Tetragonal Cs2LiAgBr4 from first principles

The starting structure is a calculated one from the Open Quantum Materials Database.

Method
Structure relaxed by HSE06 in the program VASP. Relaxed separately: r2SCAN (VASP) and the machine-learned potential MACE-MPA-0.

Computing times, on virtual CPUs of a shared AMD EPYC server
Method | k-points | One run
HSE06 (VASP) | 3×3×2 | not given
r2SCAN (VASP) | 5×5×3 | not given
r2SCAN+D3(BJ) (GPAW) | 5×5×3 | 5.3 min on 2 CPUs
M11 (VASP) | 3×3×2 | not given
HSE06+BSE (VASP) | 5×5×3 | not given
MACE-MPA-0 | n/a | under 1 s on 1 CPU
One run is the wall time to compute the 8-atom cell from scratch, at fixed geometry with those k-points, plus any analysis of its bands, orbitals and charges, which differs between methods. Semilocal runs correct the energies, forces and stresses of HSE06 (VASP) for a coarse k-mesh, and a single run's time leaves them out. The time of a method with +BSE in its name includes its semilocal bands and screening, but not the run whose gap it borrows.

A machine-learned potential finds that this structure, once disturbed, distorts and gains at least 9 meV per atom. The formation energy's elemental references include the Br2 molecule. Optical values are for the mean permittivity over polarisations, from direct transitions, broadened by 0.1 eV or more, and lack excitons, local fields and phonons. They have a k-mesh of their own (10×10×6), which can leave them a few per cent off. For HSE06 they come from its own bands, often on a coarser mesh. The onset of absorption is not the band gap. In tests on known crystals, it was typically 23% too low in PBEsol and 8% too low in r2SCAN, but 9% too high with the hybrid HSE06. In tests on transparent crystals, the index at 589 nm was typically 11% too high in PBEsol and 6% too high in r2SCAN, and 3 or 4% off with the hybrid HSE06. The HSE06 k-mesh is coarse, which can put its gap about 0.05 eV off.

Structure
The crystal is tetragonal (P4mm). Its primitive cell in extended XYZ format, in Å:
8
Lattice="5.2719 0 0 0 5.2719 0 0 0 10.2499" pbc="T T T"
Li 0 0 6.189
Br 0 0 3.706
Br 2.636 2.636 0.49
Br 2.636 0 7.016
Br 0 2.636 7.016
Ag 2.636 2.636 8.09
Cs 0 0 0.026
Cs 2.636 2.636 4.13

Properties
Band gap (eV): HSE06 gives 3.30, r2SCAN gives 2.62
Formation energy (eV/atom): HSE06 gives −1.561, r2SCAN gives −1.674, MACE-MPA-0 gives −1.515
Volume per atom (Å³): HSE06 gives 35.61, r2SCAN gives 34.86, MACE-MPA-0 gives 36.92
Onset of strong absorption (10 per μm), in eV: HSE06 gives 5.21, r2SCAN gives 4.57
Reflectance at 589 nm (%): HSE06 gives 7.4, r2SCAN gives 8.6
Refractive index at 589 nm: HSE06 gives 1.75, r2SCAN gives 1.83

In HSE06 the gap is indirect. M11 typically makes a semiconductor's gap 4.2 eV too wide. The hybrid M11 in the program VASP disagrees on the band gap, giving 8.14 eV. Excitons were added by the Bethe-Salpeter equation (HSE06+BSE, in VASP), on r2SCAN bands moved rigidly to the gap of HSE06. In tests, such excitons' binding energies lay 10 to 90% above those of published calculations. The ions are held still. In a polar crystal their screening weakens the real binding, at times severalfold if it is well under 1 eV. The equation's k-mesh and limited bands can put its refractive index 5% off, or 10% near the absorption edge. HSE06's gap is often 1 to 3 eV too narrow in a wide-gap crystal, and about 1 eV in a thin film, which puts the excitons too low by as much, and an index up to 15% too high. In HSE06+BSE, the lowest direct exciton's binding energy is 0.86 eV, the lowest bright exciton's energy is 3.32 eV, the onset of strong absorption is 3.17 eV and the mean refractive index at 589 nm is 1.92. The binding energy counts from the smallest direct gap, and that exciton is bright.

Stability
At 0 K, PBEsol in the program GPAW finds no imaginary vibration at the zone centre, though MACE-MPA-0 finds almost no stiffness against one strain.